Relaxed structures from a DFT study of Re on Si's site in Si3N4 (P31c)

They can include metastable forms and reference structures, such as a clean host or a free molecule. Learned potentials proposed many of the starting structures, and made any amorphous part.

A periodic cell (N96ReSi71, charge -4, atomic moments summing to 0.8 μB), relaxed in r2SCAN:
168
Lattice="0 13.4278 0 11.6288 6.7139 0 -3.8763 6.7139 -11.2395" pbc="T T T"
Si -2.284 10.474 -11.206
Si 1.618 17.241 -11.229
Si 7.488 19.502 -11.217
Si 2.517 23.581 -11.23
Si 5.467 24.043 -11.195
N 5.314 13.286 -11.122
N -2.58 17.977 -11.054
N 5.16 18.24 -11.081
N -2.26 8.764 -11.009
N 1.236 11.313 -11.016
N -2.476 13.422 -11.011
N 1.228 15.554 -11.008
N 1.45 20.105 -11.033
N 5.088 22.315 -11.017
Re 6.412 16.541 -10.67
N 2.712 9.342 -9.697
N -1.622 11.123 -9.701
N 2.84 13.132 -9.718
N 7.919 13.362 -9.678
Si 8.067 15.151 -9.743
N -1.152 16.037 -9.715
N 2.183 17.829 -9.685
N -0.936 19.748 -9.708
N 6.724 19.857 -9.674
N 6.089 24.619 -9.695
Si 1.318 12.313 -9.6
Si -1.639 12.845 -9.609
Si 6.178 13.173 -9.58
N -0.001 13.434 -9.588
Si 0.323 15.129 -9.584
Si -2.491 18.966 -9.623
Si 5.208 18.977 -9.576
Si 2.275 19.57 -9.589
N 3.879 20.174 -9.56
Si 4.2 21.852 -9.595
N 6.255 14.978 -9.363
N 0.005 8.942 -8.725
N 7.744 22.397 -8.735
N 3.825 15.659 -8.642
Si 5.495 16.336 -8.518
Si 6.39 23.473 -8.46
Si -0.219 7.25 -8.439
Si 1.565 9.608 -8.429
Si -1.369 9.969 -8.446
Si 3.646 13.962 -8.396
Si -2.308 16.307 -8.436
Si 2.525 16.71 -8.384
Si 7.524 20.709 -8.434
N -2.64 8.83 -8.249
N 1.209 11.297 -8.209
N -2.457 13.462 -8.218
N 1.202 15.568 -8.18
N -2.629 17.988 -8.208
N 1.431 20.172 -8.203
N 5.118 22.288 -8.203
N 5.175 13.241 -8.082
N 4.963 18.06 -8.147
N -1.049 7.015 -6.91
N 2.175 9.045 -6.889
N -1.168 10.802 -6.904
N 6.606 10.797 -6.886
N 2.788 13.711 -6.88
N -1.696 15.735 -6.898
N 6.007 15.778 -6.853
N 2.66 17.555 -6.852
N 6.723 20.473 -6.887
Si 2.234 7.312 -6.776
Si 0.301 11.722 -6.792
Si 8.057 11.745 -6.824
N -0.02 13.422 -6.782
N 7.714 13.437 -6.823
Si -1.645 14.002 -6.792
Si 6.07 14.043 -6.826
Si 1.288 14.556 -6.774
Si 9.029 14.561 -6.848
Si 5.187 21.286 -6.789
Si 4.139 18.469 -6.749
N 3.855 20.186 -6.722
N 3.876 11.19 -5.918
N -0.024 17.914 -5.923
N 7.729 17.907 -5.911
Si -0.246 6.176 -5.623
Si 2.524 10.165 -5.617
Si 5.457 10.547 -5.621
Si 3.655 12.883 -5.635
Si -1.374 16.875 -5.627
Si 6.357 16.875 -5.613
Si 9.306 17.239 -5.638
Si 1.536 17.252 -5.595
Si 7.511 19.594 -5.619
N 1.401 6.705 -5.394
N 5.084 8.862 -5.392
N 1.237 11.313 -5.404
N 8.989 11.337 -5.431
N 5.283 13.433 -5.388
N 1.179 15.565 -5.386
N 8.945 15.555 -5.426
N 5.087 18.047 -5.368
N 9.162 20.106 -5.415
N -1.18 2.628 -4.108
N -1.041 6.419 -4.088
N 2.712 9.332 -4.092
N 6.057 11.127 -4.084
N 2.842 13.119 -4.101
N 6.595 16.07 -4.064
N 2.161 17.832 -4.071
N 9.955 17.802 -4.115
N 6.703 19.849 -4.091
Si 2.228 6.139 -3.97
Si 4.19 8.423 -3.971
Si 1.309 12.308 -3.979
Si 9.052 12.31 -3.997
Si 6.12 12.864 -3.993
N -0.017 13.421 -3.988
N 7.746 13.442 -4.006
Si 0.282 15.131 -3.954
Si 8.064 15.139 -3.988
Si 5.182 19.032 -3.961
Si 9.983 19.537 -3.992
N 3.86 6.723 -3.948
N 7.729 8.942 -3.183
N 0.001 8.945 -3.124
N 3.871 15.667 -3.116
Si -0.237 7.259 -2.791
Si 7.544 7.258 -2.816
Si 1.569 9.594 -2.813
Si 9.308 9.598 -2.797
Si 6.414 9.99 -2.812
Si 3.661 13.965 -2.826
Si 5.442 16.328 -2.799
Si 2.513 16.704 -2.789
Si 10.282 16.705 -2.806
N 1.411 6.736 -2.59
N 5.111 8.842 -2.582
N 1.208 11.277 -2.607
N 8.921 11.294 -2.642
N 5.307 13.459 -2.604
N 1.258 15.521 -2.593
N 9.007 15.545 -2.603
N 5.088 18.017 -2.579
N 9.144 20.07 -2.623
N 9.873 8.935 -1.381
N 2.718 4.125 -1.29
N 6.719 7.016 -1.288
N 2.207 9.009 -1.298
N 6.623 10.803 -1.277
N 2.874 13.635 -1.326
N 10.605 13.74 -1.265
N 6.033 15.748 -1.265
N 10.481 17.521 -1.28
Si 4.179 5.015 -1.16
N 3.874 6.72 -1.153
Si 2.228 7.274 -1.152
Si 10.014 7.288 -1.21
Si 5.197 7.836 -1.164
Si 0.329 11.726 -1.162
Si 8.109 11.758 -1.177
N 0.038 13.418 -1.201
N 7.745 13.472 -1.22
Si 6.129 14.015 -1.179
Si 1.376 14.531 -1.151
Si 9.076 14.568 -1.152
N 3.92 11.152 -0.336
N 7.73 17.887 -0.319
N 0.059 4.433 -0.245
Si 7.547 6.15 -0.01
Si 2.564 10.126 -0.022
Si 3.695 12.84 -0.022

A periodic cell (N48ReSi35, charge -4, atomic moments summing to 0.8 μB), relaxed in r2SCAN:
84
Lattice="3.8763 -6.7139 5.6197 -7.7525 0 5.6197 -3.8763 -6.7139 -5.6197" pbc="T T T"
Si -5.47 -7.012 -3.954
N -3.716 -6.812 -4.018
N -2.619 -8.882 -2.589
N -2.612 -4.599 -2.58
N -6.449 -6.919 -2.438
N -1.659 -11.239 -1.397
N -4.991 -9.347 -1.274
N -1.01 -6.312 -1.273
N -5.599 -4.378 -1.277
N -1.147 -2.634 -1.279
N -3.877 -6.7 -1.192
N -8.813 -6.385 -1.236
Si -5.522 -6.111 -1.2
Si -2.568 -5.563 -1.158
Si -3.492 -8.425 -1.144
Si -6.129 -9.592 0
Si -7.929 -7.253 -0.012
Si -0.218 -7.211 -0.018
Si -5.257 -3.285 -0.028
Si -2.298 -2.814 0.038
N -2.648 -8.764 0.238
N -6.303 -6.703 0.242
N -2.662 -4.537 0.225
Re -0.993 -10.209 0.436
N -8.701 -7.068 1.544
N -1.032 -6.948 1.512
N -5.028 -4.074 1.529
N -1.673 -2.237 1.543
N -5.572 -9.015 1.555
Si -10.235 -7.903 1.643
Si -2.518 -7.875 1.635
Si -5.47 -7.273 1.649
Si -3.546 -4.996 1.639
Si 0.21 -11.759 1.735
N -3.856 -6.681 1.668
N -1.5 -11.93 1.838
N -3.871 -11.181 2.523
N -7.747 -4.462 2.472
N 0.004 -4.461 2.464
Si -2.169 -10.516 2.601
Si -5.187 -10.153 2.837
Si -7.959 -6.155 2.813
Si -0.212 -6.146 2.788
Si 1.603 -3.852 2.835
Si -6.174 -3.814 2.786
Si -9.123 -3.434 2.795
Si -1.331 -3.386 2.78
Si -4.083 -12.864 2.851
N -6.494 -11.316 3.015
N 1.386 -6.777 2.99
N -6.303 -6.654 3.031
N -2.621 -4.565 3.029
N -6.531 -2.131 3.022
N -2.73 -8.804 3.053
N -1.021 -6.393 4.334
N -5.532 -4.379 4.308
Si -6.488 -12.3 4.45
N -5.027 -9.35 4.378
Si 2.232 -6.171 4.396
Si -2.546 -5.574 4.439
Si -3.578 -8.416 4.455
N -3.869 -6.688 4.483
Si -5.489 -6.109 4.457
Si -7.426 -1.717 4.461
N -7.646 -8.752 5.071
N -0.032 -8.967 5.307
N -3.831 -2.231 5.292
Si -6.262 -9.56 5.619
Si -0.222 -7.28 5.609
Si -5.174 -3.274 5.593
N 1.427 -6.877 5.732
N -6.659 -11.258 5.806
N -2.652 -4.566 5.832
N -6.453 -2.15 5.809
N -2.637 -8.809 5.85
N -6.315 -6.621 5.858
N -5.525 -9.018 7.128
N -5.014 -4.081 7.118
Si -5.511 -7.287 7.235
N -1.027 -7.001 7.154
Si -2.553 -7.818 7.261
N -3.873 -6.7 7.266
Si -3.554 -4.997 7.263
N -3.878 -6.755 10.044

A periodic cell (N96ReSi71, charge -4, atomic moments summing to 0.8 μB), relaxed in r2SCAN:
168
Lattice="0 13.4278 0 11.6288 6.7139 0 -3.8763 6.7139 -11.2395" pbc="T T T"
Si -2.39 10.571 -11.236
Si 1.616 17.243 -11.237
Si 2.522 23.561 -11.232
Si 5.458 24.031 -11.2
N -2.756 8.866 -11.058
N 5.304 13.256 -11.131
N 1.245 11.3 -11.012
N -2.44 13.515 -10.986
N 1.219 15.554 -11.027
N -2.579 17.968 -11.044
N 5.125 18.065 -11.006
N 1.454 20.106 -11.022
N 5.073 22.312 -11.017
Re 6.781 16.636 -10.784
N 2.712 9.323 -9.697
N -1.663 11.132 -9.721
N 2.852 13.124 -9.713
N -1.131 16.043 -9.711
N 2.178 17.821 -9.688
N -0.951 19.77 -9.698
N 6.734 19.887 -9.715
N 6.08 24.603 -9.698
Si 1.333 12.305 -9.599
Si -1.627 12.862 -9.61
Si 6.155 13.128 -9.577
N 7.908 13.322 -9.63
N 0.016 13.428 -9.587
Si 0.34 15.127 -9.589
Si -2.487 18.948 -9.608
Si 5.243 18.957 -9.602
Si 2.289 19.557 -9.589
N 3.9 20.151 -9.574
Si 4.204 21.836 -9.596
Si 7.96 15.093 -9.517
N 6.248 14.918 -9.406
N -0.004 8.944 -8.745
N 3.88 15.66 -8.702
N 7.756 22.397 -8.737
Si 5.586 16.329 -8.642
Si -1.377 9.979 -8.457
Si 6.396 23.463 -8.461
Si -0.211 7.25 -8.428
Si 1.566 9.597 -8.432
Si 3.676 13.969 -8.399
Si -2.291 16.299 -8.434
Si 2.568 16.691 -8.41
Si 7.532 20.708 -8.446
N -2.606 8.798 -8.201
N 1.212 11.287 -8.21
N -2.448 13.46 -8.216
N 1.242 15.55 -8.196
N -2.606 17.976 -8.19
N 5.011 18.031 -8.184
N 1.44 20.171 -8.206
N 5.127 22.276 -8.208
N 5.182 13.203 -8.059
N -1.021 7.006 -6.89
N 2.178 9.033 -6.89
N -1.164 10.8 -6.911
N 6.62 10.785 -6.887
N 2.812 13.719 -6.876
N -1.679 15.728 -6.898
N 6.042 15.759 -6.9
N 2.69 17.532 -6.869
N 6.731 20.456 -6.902
Si 2.25 7.296 -6.779
Si 0.309 11.718 -6.793
Si 8.071 11.731 -6.809
N -0.008 13.419 -6.784
N 7.733 13.424 -6.796
Si -1.634 13.998 -6.792
Si 6.08 14.029 -6.817
Si 9.061 14.532 -6.796
Si 1.307 14.551 -6.782
Si 4.174 18.44 -6.786
Si 5.198 21.27 -6.798
N 3.873 20.162 -6.745
N 3.885 11.186 -5.912
N -0.003 17.903 -5.923
N 7.74 17.891 -5.919
Si -0.222 6.158 -5.61
Si 2.532 10.16 -5.62
Si 5.467 10.539 -5.623
Si 3.667 12.883 -5.624
Si 6.367 16.849 -5.645
Si -1.359 16.869 -5.628
Si 1.563 17.242 -5.605
Si 9.315 17.231 -5.636
Si 7.52 19.578 -5.631
N 1.421 6.691 -5.392
N 5.091 8.851 -5.402
N 1.244 11.308 -5.404
N 9.005 11.328 -5.415
N 5.294 13.432 -5.372
N 8.968 15.546 -5.404
N 1.193 15.558 -5.395
N 5.105 18.029 -5.389
N 9.169 20.097 -5.421
N -1.173 2.619 -4.117
N -1.027 6.405 -4.079
N 2.724 9.325 -4.098
N 6.069 11.112 -4.085
N 2.849 13.111 -4.079
N 6.591 16.052 -4.083
N 2.174 17.82 -4.068
N 9.963 17.799 -4.117
N 6.708 19.84 -4.104
Si 2.245 6.128 -3.966
N 3.874 6.71 -3.959
Si 4.201 8.411 -3.979
Si 1.312 12.303 -3.976
Si 9.063 12.294 -3.97
Si 6.121 12.85 -3.977
N -0.014 13.415 -3.99
N 7.752 13.429 -3.98
Si 0.285 15.125 -3.972
Si 8.06 15.13 -3.985
Si 5.191 19.012 -3.976
Si 9.987 19.531 -3.997
N 7.751 8.933 -3.163
N 0.009 8.95 -3.15
N 3.878 15.66 -3.128
Si 7.541 7.248 -2.824
Si -0.222 7.269 -2.8
Si 1.579 9.593 -2.823
Si 9.342 9.578 -2.781
Si 6.43 9.98 -2.809
Si 3.652 13.975 -2.8
Si 5.45 16.312 -2.808
Si 2.52 16.688 -2.786
Si 10.281 16.694 -2.812
N 1.431 6.753 -2.592
N 5.127 8.827 -2.594
N 1.217 11.276 -2.601
N 8.948 11.273 -2.614
N 5.296 13.435 -2.583
N 1.259 15.506 -2.614
N 8.988 15.555 -2.604
N 5.094 18.002 -2.587
N 9.136 20.057 -2.631
N 9.964 8.911 -1.392
N 2.744 4.054 -1.258
N 6.719 7.001 -1.294
N 2.229 9.021 -1.308
N 6.62 10.797 -1.282
N 2.854 13.735 -1.258
N 10.613 13.835 -1.27
N 6.051 15.725 -1.274
N 10.483 17.494 -1.278
Si 4.186 4.988 -1.158
N 3.884 6.699 -1.161
Si 2.257 7.292 -1.159
Si 9.989 7.258 -1.22
Si 5.203 7.824 -1.173
Si 0.326 11.696 -1.156
N 0.005 13.375 -1.199
N 7.771 13.43 -1.185
Si 6.147 13.987 -1.171
Si 1.279 14.531 -1.167
Si 9.063 14.581 -1.157
Si 8.137 11.699 -1.129
N 0.111 4.669 -0.568
N 3.917 11.174 -0.34
N 7.725 17.873 -0.326
Si 7.536 6.135 -0.013
Si 2.576 10.128 -0.021
Si 3.691 12.86 -0.004
Si 11.41 12.919 -0.017

A periodic cell (N48ReSi35, charge +3), relaxed in HSE06:
84
Lattice="3.8763 -6.7139 5.6197 -7.7525 0 5.6197 -3.8763 -6.7139 -5.6197" pbc="T T T"
N -3.879 -6.742 -3.966
N -2.632 -8.864 -2.589
N -6.326 -6.662 -2.589
N -2.612 -4.594 -2.595
N -1.674 -11.184 -1.351
N -5.03 -9.346 -1.282
Si -3.622 -8.394 -1.261
N -8.792 -6.371 -1.256
N -1.037 -6.397 -1.286
N -1.166 -2.605 -1.271
N -3.87 -6.713 -1.161
Si -2.562 -5.575 -1.155
N -5.562 -4.404 -1.238
Si -5.517 -6.137 -1.144
Re -1.284 -10.041 0.005
Si -6.186 -9.592 0.002
Si -7.979 -7.254 0.003
Si -0.197 -7.105 0.01
Si -5.215 -3.263 0.029
Si -2.308 -2.886 0.006
N -2.625 -8.856 0.212
N -6.334 -6.739 0.228
N -2.671 -4.574 0.221
N -5.531 -9.024 1.52
N -8.798 -6.987 1.526
N -1.031 -7.028 1.525
N -5.035 -4.097 1.538
N -1.685 -2.321 1.539
N -1.163 -10.863 1.622
Si -10.293 -7.845 1.624
Si -5.517 -7.293 1.648
N -3.88 -6.71 1.642
Si -3.569 -4.998 1.645
Si 0.38 -11.801 1.681
Si -2.567 -7.778 1.732
Si -1.646 -0.596 1.657
N -3.895 -11.194 2.499
N -7.751 -4.469 2.497
N -0.006 -4.497 2.507
Si 1.542 -3.823 2.681
Si -4.11 -12.883 2.821
Si -5.244 -10.152 2.796
Si -0.234 -6.181 2.836
Si -7.967 -6.149 2.797
Si -6.175 -3.823 2.805
Si -1.371 -3.455 2.803
Si -9.077 -3.425 2.826
Si -2.382 -10.555 2.928
N -6.533 -11.294 3.022
N -2.664 -8.858 3.038
N -6.338 -6.702 3.037
N 1.4 -6.737 3.015
N -2.624 -4.618 3.025
N -6.549 -2.143 3.03
N -5.02 -9.344 4.337
N -1.036 -6.421 4.349
N -5.549 -4.396 4.326
Si -6.46 -12.312 4.413
Si 2.24 -6.301 4.431
Si -5.49 -6.117 4.434
Si -3.555 -8.401 4.479
N -3.873 -6.714 4.454
Si -2.559 -5.588 4.459
Si -7.423 -1.731 4.458
N 0.003 -8.949 5.317
N -7.69 -8.85 5.29
N -3.87 -2.22 5.306
Si -6.1 -9.594 5.626
Si -0.243 -7.274 5.637
Si -5.204 -3.271 5.587
N -6.756 -11.222 5.773
N -2.622 -8.822 5.846
N -6.311 -6.691 5.846
N 1.413 -6.733 5.847
N -2.663 -4.565 5.831
N -6.496 -2.133 5.844
N -5.564 -9.028 7.148
N -5.028 -4.107 7.118
N -1.032 -7.015 7.166
Si -3.554 -5.02 7.239
Si -2.556 -7.837 7.275
Si -5.49 -7.287 7.252
N -3.872 -6.714 7.272
N -3.87 -6.739 10.076

A periodic cell (N48ReSi35, charge +2, net moment 1 μB), relaxed in HSE06:
84
Lattice="3.8763 -6.7139 5.6197 -7.7525 0 5.6197 -3.8763 -6.7139 -5.6197" pbc="T T T"
N -3.881 -6.735 -3.964
N -2.647 -8.872 -2.593
N -6.336 -6.67 -2.583
N -2.609 -4.593 -2.593
N -1.729 -11.224 -1.375
N -5.025 -9.344 -1.275
N -1.036 -6.381 -1.278
N -1.166 -2.611 -1.267
Si -3.59 -8.402 -1.225
N -3.874 -6.71 -1.166
N -8.803 -6.368 -1.248
Si -2.567 -5.573 -1.154
N -5.58 -4.404 -1.233
Si -5.517 -6.138 -1.145
Re -1.217 -10.04 -0.026
Si -6.184 -9.59 0.003
Si -7.985 -7.253 0.01
Si -0.198 -7.108 0.017
Si -5.223 -3.267 0.027
Si -2.312 -2.883 0.011
N -2.6 -8.821 0.207
N -6.338 -6.739 0.231
N -2.679 -4.57 0.224
N -5.542 -9.022 1.528
N -8.8 -6.991 1.535
N -1.04 -7.021 1.526
N -5.037 -4.094 1.542
N -1.692 -2.318 1.544
N -1.178 -10.87 1.639
Si -10.302 -7.846 1.635
Si 0.345 -11.779 1.693
Si -2.572 -7.806 1.696
Si -5.516 -7.289 1.652
N -3.883 -6.71 1.65
Si -3.57 -5.003 1.651
Si -1.647 -0.592 1.658
N -3.902 -11.195 2.504
N -7.75 -4.468 2.497
N -0.027 -4.5 2.475
Si 1.528 -3.845 2.714
Si -4.116 -12.88 2.827
Si -5.244 -10.153 2.801
Si -0.243 -6.18 2.83
Si -7.971 -6.148 2.805
Si -6.177 -3.82 2.808
Si -1.367 -3.452 2.809
Si -9.08 -3.426 2.826
Si -2.375 -10.558 2.906
N -6.536 -11.293 3.025
N -2.666 -8.859 3.036
N 1.383 -6.758 3.017
N -6.338 -6.694 3.041
N -2.633 -4.607 3.034
N -6.554 -2.139 3.031
N -5.011 -9.346 4.34
N -5.552 -4.389 4.329
Si -6.476 -12.307 4.422
N -1.039 -6.414 4.353
Si 2.225 -6.268 4.426
Si -5.492 -6.112 4.442
Si -3.548 -8.401 4.47
N -3.875 -6.712 4.46
Si -2.562 -5.584 4.462
Si -7.43 -1.723 4.46
N -0.004 -8.95 5.319
N -7.65 -8.807 5.257
N -3.873 -2.219 5.311
Si -6.104 -9.575 5.624
Si -0.242 -7.272 5.638
Si -5.211 -3.268 5.599
N -6.771 -11.206 5.776
N -2.624 -8.818 5.848
N 1.412 -6.746 5.847
N -2.671 -4.563 5.837
N -6.498 -2.123 5.842
N -6.31 -6.667 5.858
N -5.551 -9.026 7.149
N -5.041 -4.103 7.125
N -1.036 -7.015 7.17
Si -3.568 -5.01 7.247
Si -2.562 -7.833 7.276
Si -5.497 -7.283 7.258
N -3.877 -6.709 7.277
N -3.882 -6.739 10.078

A periodic cell (N48ReSi35, charge +1, net moment 2 μB), relaxed in HSE06:
84
Lattice="3.8763 -6.7139 5.6197 -7.7525 0 5.6197 -3.8763 -6.7139 -5.6197" pbc="T T T"
N -3.877 -6.739 -3.97
N -2.662 -8.877 -2.602
N -6.336 -6.681 -2.581
N -2.591 -4.607 -2.592
N -1.717 -11.245 -1.442
N -5.028 -9.343 -1.281
N -1.024 -6.374 -1.278
N -1.16 -2.621 -1.269
Si -3.56 -8.426 -1.182
N -3.872 -6.717 -1.172
N -8.801 -6.365 -1.247
Si -2.561 -5.586 -1.154
N -5.593 -4.406 -1.218
Si -5.509 -6.141 -1.148
Re -1.156 -10.121 -0.035
Si -6.178 -9.59 -0.003
Si -7.981 -7.254 0.009
Si -0.206 -7.138 0.017
Si -5.223 -3.267 0.028
Si -2.311 -2.887 0.008
N -2.616 -8.828 0.211
N -6.335 -6.742 0.229
N -2.68 -4.573 0.221
N -5.561 -9.024 1.533
N -8.794 -6.998 1.536
N -1.043 -7.017 1.528
N -5.028 -4.091 1.544
N -1.692 -2.317 1.538
Si -10.304 -7.851 1.639
Si -2.569 -7.839 1.643
N -3.88 -6.716 1.649
Si -3.565 -5.014 1.649
Si 0.325 -11.776 1.71
N -1.154 -10.862 1.705
Si -5.51 -7.292 1.651
Si -1.643 -0.589 1.654
N -3.889 -11.19 2.51
N -7.741 -4.47 2.488
N -0.034 -4.503 2.456
Si 1.523 -3.846 2.708
Si -4.107 -12.871 2.829
Si -5.233 -10.153 2.801
Si -0.245 -6.183 2.82
Si -7.969 -6.15 2.808
Si -6.172 -3.82 2.804
Si -9.075 -3.433 2.82
Si -1.361 -3.449 2.808
Si -2.353 -10.537 2.905
N -6.526 -11.299 3.022
N -2.663 -8.843 3.038
N 1.373 -6.783 3.013
N -6.333 -6.691 3.039
N -2.634 -4.604 3.031
N -6.549 -2.139 3.028
N -4.996 -9.352 4.34
N -5.552 -4.388 4.325
Si -6.479 -12.307 4.425
N -1.034 -6.408 4.354
Si 2.225 -6.254 4.407
Si -5.495 -6.113 4.447
Si -3.541 -8.397 4.462
N -3.875 -6.707 4.463
Si -2.56 -5.583 4.458
Si -7.429 -1.723 4.458
N -0.002 -8.949 5.319
N -7.629 -8.802 5.263
N -3.87 -2.219 5.301
Si -6.108 -9.565 5.615
Si -0.235 -7.267 5.635
Si -5.207 -3.265 5.592
N -6.778 -11.208 5.78
N -2.618 -8.81 5.848
N 1.419 -6.744 5.839
N -2.671 -4.563 5.835
N -6.492 -2.12 5.835
N -6.312 -6.663 5.859
N -5.534 -9.032 7.145
N -5.041 -4.098 7.11
N -1.031 -7.01 7.171
Si -3.571 -5.004 7.247
Si -2.56 -7.827 7.274
Si -5.501 -7.288 7.253
N -3.878 -6.705 7.279
N -3.882 -6.744 10.072

A periodic cell (N48ReSi35, net moment 1 μB), relaxed in HSE06:
84
Lattice="3.8763 -6.7139 5.6197 -7.7525 0 5.6197 -3.8763 -6.7139 -5.6197" pbc="T T T"
N -3.877 -6.737 -3.981
N -2.678 -8.876 -2.616
N -6.34 -6.687 -2.579
N -2.576 -4.619 -2.598
N -5.022 -9.339 -1.281
N -1.019 -6.367 -1.274
N -1.158 -2.627 -1.27
Si -3.532 -8.427 -1.157
N -3.875 -6.71 -1.182
N -8.802 -6.368 -1.248
Si -5.507 -6.136 -1.151
Si -2.56 -5.589 -1.159
N -5.619 -4.403 -1.197
Re -1.095 -10.211 -0.06
Si -6.171 -9.588 -0.005
Si -7.979 -7.254 0.009
Si -0.224 -7.164 0.026
Si -5.229 -3.266 0.033
Si -2.312 -2.887 0.007
N -2.61 -8.815 0.206
N -6.334 -6.744 0.229
N -2.682 -4.572 0.219
N -5.574 -9.023 1.539
N -8.79 -7.004 1.537
N -1.056 -7.004 1.536
N -1.694 -2.315 1.537
Si -2.571 -7.861 1.613
Si -10.309 -7.848 1.638
Si -3.562 -5.019 1.649
N -5.022 -4.085 1.55
Si 0.298 -11.762 1.709
Si -5.507 -7.29 1.652
N -3.882 -6.714 1.652
Si -1.64 -0.583 1.653
N -1.139 -10.85 1.762
N -0.038 -4.505 2.442
N -3.884 -11.184 2.516
N -7.735 -4.471 2.484
Si 1.518 -3.843 2.706
Si -4.105 -12.862 2.83
Si -5.228 -10.151 2.804
Si -7.972 -6.15 2.813
Si -0.247 -6.185 2.817
Si -6.17 -3.82 2.804
Si -9.075 -3.439 2.814
Si -1.355 -3.444 2.81
Si -2.341 -10.518 2.905
N -6.518 -11.304 3.02
N -2.668 -8.828 3.043
N 1.359 -6.816 3.017
N -6.332 -6.687 3.039
N -2.635 -4.597 3.033
N -6.547 -2.138 3.026
N 2.142 -4.563 4.134
N -4.992 -9.349 4.341
N -5.554 -4.386 4.326
Si -6.482 -12.304 4.432
N -1.035 -6.401 4.359
Si 2.221 -6.251 4.4
Si -3.543 -8.391 4.46
N -3.88 -6.7 4.47
Si -5.504 -6.114 4.456
Si -2.562 -5.579 4.457
Si -7.431 -1.722 4.455
N -0.006 -8.948 5.323
N -7.624 -8.799 5.283
N -3.866 -2.218 5.293
Si -6.121 -9.558 5.61
Si -0.236 -7.264 5.636
Si -5.204 -3.261 5.589
N -6.753 -11.215 5.785
N 1.417 -6.747 5.838
N -2.673 -4.56 5.835
N -6.488 -2.115 5.829
N -2.619 -8.801 5.851
N -6.322 -6.655 5.867
N -5.517 -9.036 7.141
N -5.042 -4.089 7.103
N -1.033 -7.004 7.172
Si -2.564 -7.819 7.275
Si -5.51 -7.294 7.253
N -3.885 -6.701 7.281
Si -3.575 -4.999 7.251
N -3.882 -6.748 10.066

A periodic cell (N48ReSi35, charge -1), relaxed in HSE06:
84
Lattice="3.8763 -6.7139 5.6197 -7.7525 0 5.6197 -3.8763 -6.7139 -5.6197" pbc="T T T"
N -3.877 -6.735 -3.992
N -2.703 -8.871 -2.63
N -6.342 -6.695 -2.579
N -2.573 -4.625 -2.613
N -5.032 -9.343 -1.286
N -8.798 -6.39 -1.26
N -1.019 -6.364 -1.276
N -1.157 -2.634 -1.273
Si -3.528 -8.44 -1.153
N -3.879 -6.711 -1.186
Si -5.509 -6.138 -1.153
Si -2.565 -5.589 -1.174
N -5.655 -4.407 -1.164
Re -1.013 -10.232 0.009
Si -6.172 -9.592 -0.006
Si -7.98 -7.261 0.005
Si -0.222 -7.18 0.018
Si -5.236 -3.264 0.04
Si -2.315 -2.886 0.001
N -2.613 -8.825 0.197
N -6.332 -6.756 0.228
N -2.689 -4.572 0.211
N -5.58 -9.027 1.542
N -8.785 -7.015 1.536
N -1.053 -7.008 1.531
N -1.704 -2.311 1.532
Si -2.562 -7.88 1.593
Si -10.318 -7.843 1.634
Si -3.561 -5.025 1.645
N -5.018 -4.08 1.557
Si -1.638 -0.574 1.644
Si 0.273 -11.744 1.677
Si -5.504 -7.294 1.653
N -3.88 -6.719 1.652
N -1.151 -10.869 1.842
N -0.05 -4.503 2.418
N -3.895 -11.187 2.526
N -7.731 -4.471 2.48
Si 1.51 -3.841 2.728
Si -4.103 -12.868 2.827
Si -5.233 -10.153 2.812
Si -7.975 -6.151 2.81
Si -0.242 -6.183 2.809
Si -6.171 -3.817 2.806
Si -9.081 -3.445 2.807
Si -1.356 -3.443 2.803
Si -2.358 -10.518 2.926
N -6.519 -11.305 3.023
N -2.674 -8.824 3.044
N 1.357 -6.816 3.027
N -6.33 -6.683 3.038
N -2.64 -4.596 3.032
N -6.547 -2.135 3.023
N 2.14 -4.543 4.119
N -4.981 -9.349 4.341
N -5.558 -4.383 4.326
Si -6.475 -12.306 4.439
N -1.037 -6.396 4.354
Si 2.236 -6.192 4.402
Si -3.546 -8.386 4.456
N -3.883 -6.695 4.472
Si -5.509 -6.112 4.462
Si -2.564 -5.576 4.457
Si -7.436 -1.714 4.45
N -0.012 -8.949 5.318
N -7.583 -8.79 5.262
N -3.868 -2.224 5.291
Si -6.117 -9.571 5.613
Si -0.229 -7.26 5.626
Si -5.212 -3.26 5.593
N -6.659 -11.241 5.798
N 1.419 -6.747 5.83
N -2.68 -4.562 5.839
N -6.49 -2.11 5.82
N -2.621 -8.793 5.851
N -6.325 -6.635 5.876
N -5.507 -9.03 7.142
N -5.05 -4.079 7.104
N -1.031 -7.004 7.165
Si -2.568 -7.812 7.274
Si -5.518 -7.289 7.261
N -3.889 -6.695 7.281
Si -3.589 -4.991 7.262
N -3.877 -6.744 10.063
